Relaxed structures: Sc9Al3O2

In Sc9Al3O2, one Al atom in 6 (site 1 of 2) was replaced by Zn or Sn. All runs used one cell of 28 atoms, in which the atoms and the lattice relaxed.

Sc9Al3O2 (P-3m1), relaxed in r2SCAN:
{"group": "P-3m1", "cell": {"a": 6.219, "c": 7.628}, "sites": [["Al", "1a", 0, 0, 0], ["Al", "2d", "1/3", "2/3", 0.6656], ["O", "2d", "1/3", "2/3", 0.1613], ["Sc", "3e", 0, 0.5, 0], ["Sc", "6i", 0.1675, 0.335, 0.3319]]}

Zn substituting for Al (site 1 of 2) in Sc9Al3O2 (P-3m1), 1 in 6, relaxed in r2SCAN:
{"group": "P-3m1", "cell": {"a": 6.212, "c": 15.233}, "sites": [["Al", "1b", 0, 0, 0.5], ["Al", "2d", "1/3", "2/3", 0.3321], ["Al", "2d", "1/3", "2/3", 0.8334], ["O", "2d", "1/3", "2/3", 0.0803], ["O", "2d", "1/3", "2/3", 0.5809], ["Sc", "3e", 0, 0.5, 0], ["Sc", "3f", 0, 0.5, 0.5], ["Sc", "6i", 0.1675, 0.3349, 0.1655], ["Sc", "6i", 0.1675, 0.335, 0.6661], ["Zn", "1a", 0, 0, 0]]}

Zn substituting for Al (site 1 of 2) in Sc9Al3O2 (P-3m1), 1 in 6, relaxed in PBEsol:
{"group": "P-3m1", "cell": {"a": 6.158, "c": 15.088}, "sites": [["Al", "1b", 0, 0, 0.5], ["Al", "2d", "1/3", "2/3", 0.3323], ["Al", "2d", "1/3", "2/3", 0.8335], ["O", "2d", "1/3", "2/3", 0.0808], ["O", "2d", "1/3", "2/3", 0.5814], ["Sc", "3e", 0, 0.5, 0], ["Sc", "3f", 0, 0.5, 0.5], ["Sc", "6i", 0.1675, 0.335, 0.1654], ["Sc", "6i", 0.1677, 0.3354, 0.6663], ["Zn", "1a", 0, 0, 0]]}

Sn substituting for Al (site 1 of 2) in Sc9Al3O2 (P-3m1), 1 in 6, relaxed in r2SCAN:
{"group": "P-3m1", "cell": {"a": 6.229, "c": 15.309}, "sites": [["Al", "1b", 0, 0, 0.5], ["Al", "2d", "1/3", "2/3", 0.3337], ["Al", "2d", "1/3", "2/3", 0.8323], ["O", "2d", "1/3", "2/3", 0.0805], ["O", "2d", "1/3", "2/3", 0.5802], ["Sc", "3e", 0, 0.5, 0], ["Sc", "3f", 0, 0.5, 0.5], ["Sc", "6i", 0.1676, 0.3351, 0.6655], ["Sc", "6i", 0.1691, 0.3382, 0.1682], ["Sn", "1a", 0, 0, 0]]}

Sn substituting for Al (site 1 of 2) in Sc9Al3O2 (P-3m1), 1 in 6, relaxed in PBEsol:
{"group": "P-3m1", "cell": {"a": 6.175, "c": 15.161}, "sites": [["Al", "1b", 0, 0, 0.5], ["Al", "2d", "1/3", "2/3", 0.3339], ["Al", "2d", "1/3", "2/3", 0.8324], ["O", "2d", "1/3", "2/3", 0.0811], ["O", "2d", "1/3", "2/3", 0.5807], ["Sc", "3e", 0, 0.5, 0], ["Sc", "3f", 0, 0.5, 0.5], ["Sc", "6i", 0.1678, 0.3355, 0.6656], ["Sc", "6i", 0.169, 0.338, 0.1678], ["Sn", "1a", 0, 0, 0]]}
